Monoclinic TlHfSe2Cl from first principles

The starting structure is a calculated one from the Alexandria database (agm005001790).

HSE06: hybrid DFT (our DFT code), gave the structure
r2SCAN: meta-GGA DFT (our DFT code), relaxed for itself
PET-MAD-S 1.6: machine-learned potential, relaxed for itself

Computing times, on virtual CPUs of a shared AMD EPYC server
Method | k-points | One run
HSE06 (our DFT code) | 3×7×3 | 79 s on 4 CPUs
HSE06 (VASP) | 2×4×2 | not given
r2SCAN (our DFT code) | 3×7×3 | 75 s on 1 CPU
r2SCAN+rVV10 (our DFT code) | 3×7×3 | 42 s on 1 CPU
HSE12 (VASP) | 2×4×2 | not given
PET-MAD-S 1.6 | n/a | under 1 s on 1 CPU
One run is the wall time to compute the 10-atom cell from scratch, at fixed geometry with those k-points, plus any analysis of its bands, orbitals and charges, which differs between methods. Semilocal runs correct the energies, forces and stresses of HSE06 (VASP) and HSE12 (VASP) for a coarse k-mesh, and a single run's time leaves them out.

Spin-orbit coupling is left out of the properties listed below, though the crystal holds Tl.

The crystal is monoclinic (P21/m). Its primitive cell in JSON:
{"lattice_angstrom": [[8.8167, 0.0, -0.0011], [0.0, 3.848, 0.0], [-2.3164, 0.0, 8.7533]], "species": ["Cl", "Cl", "Se", "Se", "Se", "Se", "Hf", "Hf", "Tl", "Tl"], "fractional": [[0.7577, 0.75, 0.4245], [0.2423, 0.25, 0.5755], [0.1348, 0.75, 0.887], [0.8652, 0.25, 0.113], [0.5432, 0.75, 0.8411], [0.4568, 0.25, 0.1589], [0.6722, 0.75, 0.1492], [0.3278, 0.25, 0.8508], [0.1775, 0.75, 0.2544], [0.8225, 0.25, 0.7456]]}

Property | Method and value
Band gap (eV) | HSE06 gives 1.78, r2SCAN gives 1.37
Formation energy (eV/atom) | HSE06 gives −1.359, r2SCAN gives −1.415, PET-MAD-S 1.6 gives −1.423
Volume per atom (Å³) | HSE06 gives 29.70, r2SCAN gives 28.88, PET-MAD-S 1.6 gives 29.09
Bulk modulus (GPa) | PET-MAD-S 1.6 gives 29

In HSE06 the gap is nearly direct; the valence edge is mainly Se p; the conduction edge is mainly Hf d. PBEsol in our DFT code disagrees on the band gap, giving 0.82 eV.

At 0 K, PBEsol in our DFT code finds no imaginary vibration at the zone centre.